Relaxed structures: Sn2Ge3

Films of Sn2Ge3 with (100) faces were cut to different thicknesses. Hydrogen caps every broken bond. Indices refer to the conventional cell of the ordered crystal (C2/m). On the cubic axes of the simpler crystal in which Ge and Sn aren't told apart, (100) is of the type {211}. The in-plane lattice was held at the bulk's, and all atoms relaxed.

Sn2Ge3 (C2/m), relaxed in PBE (GPAW):
{"group": "C2/m", "cell": {"a": 14.339, "b": 4.329, "c": 10.594, "beta": 119.38}, "sites": [["Ge", "4i", 0.0947, 0.5, 0.0227], ["Ge", "4i", 0.0978, 0.5, 0.7887], ["Ge", "4i", 0.2078, 0, 0.4307], ["Sn", "4i", 0.0027, 0, 0.3669], ["Sn", "4i", 0.2021, 0, 0.1728]]}

The (100) surface of Sn2Ge3 (C2/m), 6.2 Å film, hydrogen-capped, relaxed in PBE (GPAW):
18
Lattice="10.5939 0 0 0 4.3294 0 0 0 21.2983" pbc="T T F"
H 3.181 2.165 6.608
H 7.06 0.918 7.31
H 7.06 3.412 7.31
H 0.113 0 8.057
Ge 6.534 2.165 8.08
Sn 3.894 2.165 8.193
Ge 0.607 0 9.547
Ge 3.078 0 9.492
Sn 7.398 2.165 10.575
Sn 10.231 2.165 10.723
Ge 3.958 0 11.807
Ge 6.428 0 11.751
Sn 3.141 2.165 13.105
H 6.922 0 13.241
Ge 0.502 2.165 13.218
H 10.57 0.918 13.988
H 10.57 3.412 13.988
H 3.855 2.165 14.69

The (100) surface of Sn2Ge3 (C2/m), 12.5 Å film, hydrogen-capped, relaxed in PBE (GPAW):
28
Lattice="10.5939 0 0 0 4.3294 0 0 0 27.5453" pbc="T T F"
H 3.139 2.165 6.655
H 7.055 0.916 7.319
H 7.055 3.414 7.319
H 0.171 0 8.013
Ge 6.522 2.165 8.085
Sn 3.888 2.165 8.225
Ge 0.614 0 9.522
Ge 3.088 0 9.538
Sn 7.381 2.165 10.593
Sn 10.227 2.165 10.692
Ge 3.954 0 11.876
Ge 6.453 0 11.853
Ge 0.411 2.165 13.239
Sn 3.105 2.165 13.199
Sn 7.449 0 14.346
Ge 10.143 0 14.306
Ge 4.1 2.165 15.692
Ge 6.6 2.165 15.669
Sn 0.327 0 16.854
Sn 3.172 0 16.953
Ge 7.465 2.165 18.007
Ge 9.94 2.165 18.023
Sn 6.665 0 19.32
Ge 4.031 0 19.461
H 10.382 2.165 19.532
H 3.498 1.249 20.226
H 3.498 3.08 20.226
H 7.414 0 20.89

The (100) surface of Sn2Ge3 (C2/m), 18.7 Å film, hydrogen-capped, relaxed in PBE (GPAW):
38
Lattice="10.5939 0 0 0 4.3294 0 0 0 33.7923" pbc="T T F"
H 3.175 2.165 6.627
H 7.084 0.916 7.329
H 7.084 3.414 7.329
H 0.177 0 8.001
Ge 6.543 2.165 8.09
Sn 3.907 2.165 8.206
Ge 0.624 0 9.51
Ge 3.099 0 9.517
Sn 7.394 2.165 10.604
Sn 10.241 2.165 10.688
Ge 3.959 0 11.856
Ge 6.458 0 11.866
Ge 0.418 2.165 13.24
Sn 3.113 2.165 13.185
Ge 10.141 0 14.299
Sn 7.45 0 14.366
Ge 4.109 2.165 15.681
Ge 6.61 2.165 15.712
Sn 0.311 0 16.857
Sn 3.167 0 16.935
Ge 7.461 2.165 18.08
Ge 9.962 2.165 18.111
Sn 6.621 0 19.426
Ge 3.931 0 19.493
Sn 0.364 2.165 20.607
Ge 3.059 2.165 20.552
Ge 7.614 0 21.927
Ge 10.112 0 21.936
Sn 3.831 2.165 23.105
Sn 6.678 2.165 23.189
Ge 0.379 0 24.276
Ge 2.854 0 24.283
Sn 10.165 2.165 25.587
Ge 7.528 2.165 25.702
H 3.3 0 25.791
H 6.987 0.916 26.463
H 6.987 3.414 26.463
H 0.302 2.165 27.166
